Relaxed structures: GaO

In GaO, every Ga atom was replaced by Al or In. Each began in the structure of GaO, and the atoms and the lattice relaxed within its symmetry.

GaO (P41212), relaxed in r2SCAN (VASP):
{"group": "P4_12_12", "cell": {"a": 5.364, "c": 8.985}, "sites": [["Ga", "8b", 0.0539, 0.163, 0.1528], ["O", "8b", 0.059, 0.7375, 0.461]]}

GaO (P41212), relaxed in PBEsol (VASP):
{"group": "P4_12_12", "cell": {"a": 5.355, "c": 8.989}, "sites": [["Ga", "8b", 0.0537, 0.1627, 0.1527], ["O", "8b", 0.0592, 0.7374, 0.4614]]}

GaO (P41212), relaxed in LDA (SIESTA):
{"group": "P4_12_12", "cell": {"a": 5.31, "c": 8.995}, "sites": [["Ga", "8b", 0.0557, 0.1614, 0.1541], ["O", "8b", 0.0541, 0.7319, 0.463]]}

AlO (P41212), relaxed in r2SCAN (VASP):
{"group": "P4_12_12", "cell": {"a": 5.241, "c": 8.821}, "sites": [["Al", "8b", 0.059, 0.1799, 0.1438], ["O", "8b", 0.0505, 0.7352, 0.4549]]}

AlO (P41212), relaxed in PBEsol (VASP):
{"group": "P4_12_12", "cell": {"a": 5.25, "c": 8.866}, "sites": [["Al", "8b", 0.0585, 0.1791, 0.144], ["O", "8b", 0.0509, 0.7352, 0.4553]]}

AlO (P41212), relaxed in LDA (SIESTA):
{"group": "P4_12_12", "cell": {"a": 5.202, "c": 8.847}, "sites": [["Al", "8b", 0.056, 0.1787, 0.1449], ["O", "8b", 0.0503, 0.7343, 0.4553]]}

InO (P41212), relaxed in r2SCAN (VASP):
{"group": "P4_12_12", "cell": {"a": 5.899, "c": 10.109}, "sites": [["In", "8b", 0.0541, 0.1709, 0.1516], ["O", "8b", 0.042, 0.7284, 0.4603]]}

InO (P41212), relaxed in PBEsol (VASP):
{"group": "P4_12_12", "cell": {"a": 5.884, "c": 10.101}, "sites": [["In", "8b", 0.0551, 0.1688, 0.1519], ["O", "8b", 0.0425, 0.7277, 0.4615]]}

InO (P41212), relaxed in LDA (SIESTA):
{"group": "P4_12_12", "cell": {"a": 5.826, "c": 10.065}, "sites": [["In", "8b", 0.063, 0.1664, 0.1547], ["O", "8b", 0.032, 0.7156, 0.4653]]}

AlO (P41212), held on the lattice of GaO, relaxed in r2SCAN (VASP):
{"group": "P4_12_12", "cell": {"a": 5.363, "c": 8.985}, "sites": [["Al", "8b", 0.0642, 0.1817, 0.1435], ["O", "8b", 0.0476, 0.7345, 0.4558]]}

AlO (P41212), held on the lattice of GaO, relaxed in PBEsol (VASP):
{"group": "P4_12_12", "cell": {"a": 5.355, "c": 8.989}, "sites": [["Al", "8b", 0.0633, 0.1805, 0.1439], ["O", "8b", 0.0485, 0.7347, 0.4562]]}

AlO (P41212), held on the lattice of GaO, relaxed in LDA (SIESTA):
{"group": "P4_12_12", "cell": {"a": 5.31, "c": 8.995}, "sites": [["Al", "8b", 0.0612, 0.1794, 0.145], ["O", "8b", 0.0485, 0.734, 0.4567]]}
